Crystal record: PdAl4 (Ccce)

The starting structure is that of PtSn4 (Ccce), with Sn replaced by Al and Pt replaced by Pd.

We optimised the atoms and lattice with plane-wave PBEsol in our DFT code, keeping the symmetry. For comparison we relaxed it with the machine-learned potential PET-OMat-S.

Computing times, on virtual CPUs of a shared Intel Xeon (Granite Rapids) server
Method | k-points | One run
PBEsol (our DFT code) | 7×7×6 | 71 s on 1 CPU
r2SCAN (VASP) | 7×7×6 | not given
PET-OMat-S | n/a | under 1 s on 1 CPU
One run is the wall time to compute the 10-atom cell from scratch, at fixed geometry with those k-points, plus any analysis of its bands, orbitals and charges, which differs between methods.

A machine-learned potential finds that this structure, once disturbed, distorts and gains at least 71 meV per atom. The density of states is a broadened average over interpolated bands, and can be 20% or more from the value at the Fermi level itself.

The crystal is orthorhombic, Ccce (No. 68, origin choice 1), with a = 5.408 Å, b = 11.635 Å, c = 5.470 Å. Its sites are Al 16i (0.181, 0.1395, 0.192); Pd 4b (0, 0, 1/2).

At 0 K, PBEsol finds it unstable, with imaginary vibration at the zone centre (down to 83i cm⁻¹).

Property | PBEsol | PET-OMat-S
Formation energy (eV/atom) | −0.241 | −0.248
Volume per atom (Å³) | 17.21 | 17.67
Density of states at E_F (states/eV per atom) | 0.37 | n/a
Highest phonon at Γ (cm⁻¹) | 354 | 334

It has no band gap in PBEsol. With 9×9×8 k-points in place of 7×7×6, PBEsol gives a density of states at E_F of 0.40 states/eV per atom.